Relaxed structures: NbCuAl

One point defect at a time was put into NbCuAl: Nb vacancy; Cu-on-Nb antisite; H interstitial. The perfect cell has 27 atoms. Its lattice was held, and the atoms relaxed.

A neutral Nb vacancy in NbCuAl (I4mm), 27-atom cell, relaxed in r2SCAN:
{"group": "I4mm", "cell": {"a": 8.656, "c": 10.589}, "sites": [["Al", "2a", 0, 0, 0.31], ["Al", "8c", 0.1654, 0.1654, 0.8231], ["Al", "8d", 0, 0.3307, 0.3102], ["Cu", "2a", 0, 0, 0.6776], ["Cu", "8c", 0.168, 0.168, 0.1719], ["Cu", "8d", 0, 0.3235, 0.6811], ["Nb", "8c", 0.1645, 0.1645, 0.4982], ["Nb", "8d", 0, 0.3409, 0.0006]]}

A neutral Nb vacancy in NbCuAl (I4mm), 27-atom cell, relaxed in PBEsol:
{"group": "I4mm", "cell": {"a": 8.607, "c": 10.558}, "sites": [["Al", "2a", 0, 0, 0.3104], ["Al", "8c", 0.1646, 0.1646, 0.8244], ["Al", "8d", 0, 0.3312, 0.311], ["Cu", "2a", 0, 0, 0.6757], ["Cu", "8c", 0.1681, 0.1681, 0.1709], ["Cu", "8d", 0, 0.3231, 0.6796], ["Nb", "8c", 0.1646, 0.1646, 0.4983], ["Nb", "8d", 0, 0.3401, 0.0012]]}

A neutral Nb vacancy in NbCuAl (I4mm), 27-atom cell, relaxed in r2SCAN+SOC:
{"group": "I4mm", "cell": {"a": 8.655, "c": 10.59}, "sites": [["Al", "2a", 0, 0, 0.31], ["Al", "8c", 0.1655, 0.1655, 0.8232], ["Al", "8d", 0, 0.3306, 0.3102], ["Cu", "2a", 0, 0, 0.6778], ["Cu", "8c", 0.168, 0.168, 0.1718], ["Cu", "8d", 0, 0.3233, 0.6811], ["Nb", "8c", 0.1644, 0.1644, 0.4981], ["Nb", "8d", 0, 0.3411, 0.0006]]}

A neutral Cu-on-Nb antisite in NbCuAl (I4mm), 27-atom cell, relaxed in r2SCAN:
{"group": "I4mm", "cell": {"a": 8.656, "c": 10.589}, "sites": [["Al", "2a", 0, 0, 0.3078], ["Al", "8c", 0.1624, 0.1624, 0.8229], ["Al", "8d", 0, 0.3343, 0.31], ["Cu", "2a", 0, 0, 0.0166], ["Cu", "2a", 0, 0, 0.6702], ["Cu", "8c", 0.171, 0.171, 0.175], ["Cu", "8d", 0, 0.3213, 0.6787], ["Nb", "8c", 0.1649, 0.1649, 0.4951], ["Nb", "8d", 0, 0.3361, 0.0019]]}

A neutral Cu-on-Nb antisite in NbCuAl (I4mm), 27-atom cell, relaxed in PBEsol:
{"group": "I4mm", "cell": {"a": 8.607, "c": 10.558}, "sites": [["Al", "2a", 0, 0, 0.3037], ["Al", "8c", 0.1606, 0.1606, 0.8252], ["Al", "8d", 0, 0.3358, 0.3099], ["Cu", "2a", 0, 0, 0.0271], ["Cu", "2a", 0, 0, 0.6678], ["Cu", "8c", 0.1751, 0.1751, 0.1755], ["Cu", "8d", 0, 0.319, 0.6762], ["Nb", "8c", 0.1645, 0.1645, 0.4931], ["Nb", "8d", 0, 0.335, 0.0028]]}

A neutral Cu-on-Nb antisite in NbCuAl (I4mm), 27-atom cell, relaxed in r2SCAN+SOC:
{"group": "I4mm", "cell": {"a": 8.655, "c": 10.59}, "sites": [["Al", "2a", 0, 0, 0.3078], ["Al", "8c", 0.1624, 0.1624, 0.8229], ["Al", "8d", 0, 0.3343, 0.31], ["Cu", "2a", 0, 0, 0.0166], ["Cu", "2a", 0, 0, 0.6702], ["Cu", "8c", 0.171, 0.171, 0.1751], ["Cu", "8d", 0, 0.3212, 0.6786], ["Nb", "8c", 0.1649, 0.1649, 0.4951], ["Nb", "8d", 0, 0.3361, 0.0019]]}

A neutral H interstitial in NbCuAl (I4mm), 27-atom cell, relaxed in r2SCAN:
{"group": "I4mm", "cell": {"a": 8.656, "c": 10.589}, "sites": [["Al", "2a", 0, 0, 0.3067], ["Al", "8c", 0.1679, 0.1679, 0.8139], ["Al", "8d", 0, 0.3333, 0.3128], ["Cu", "2a", 0, 0, 0.6861], ["Cu", "8c", 0.1672, 0.1672, 0.175], ["Cu", "8d", 0, 0.3329, 0.6762], ["H", "2a", 0, 0, 0.5205], ["Nb", "2a", 0, 0, 0.9991], ["Nb", "8c", 0.1677, 0.1677, 0.5002], ["Nb", "8d", 0, 0.3338, 0.9999]]}

A neutral H interstitial in NbCuAl (I4mm), 27-atom cell, relaxed in PBEsol:
{"group": "I4mm", "cell": {"a": 8.607, "c": 10.558}, "sites": [["Al", "2a", 0, 0, 0.3079], ["Al", "8c", 0.1676, 0.1676, 0.815], ["Al", "8d", 0, 0.3333, 0.3139], ["Cu", "2a", 0, 0, 0.6845], ["Cu", "8c", 0.1673, 0.1673, 0.1742], ["Cu", "8d", 0, 0.3329, 0.6751], ["H", "2a", 0, 0, 0.516], ["Nb", "2a", 0, 0, 0.9996], ["Nb", "8c", 0.1679, 0.1679, 0.5005], ["Nb", "8d", 0, 0.3338, 0.0003]]}

A neutral H interstitial in NbCuAl (I4mm), 27-atom cell, relaxed in r2SCAN+SOC:
{"group": "I4mm", "cell": {"a": 8.655, "c": 10.59}, "sites": [["Al", "2a", 0, 0, 0.3067], ["Al", "8c", 0.1679, 0.1679, 0.8139], ["Al", "8d", 0, 0.3333, 0.3128], ["Cu", "2a", 0, 0, 0.6861], ["Cu", "8c", 0.1672, 0.1672, 0.175], ["Cu", "8d", 0, 0.3329, 0.6762], ["H", "2a", 0, 0, 0.5206], ["Nb", "2a", 0, 0, 0.9991], ["Nb", "8c", 0.1677, 0.1677, 0.5002], ["Nb", "8d", 0, 0.3338, 0]]}
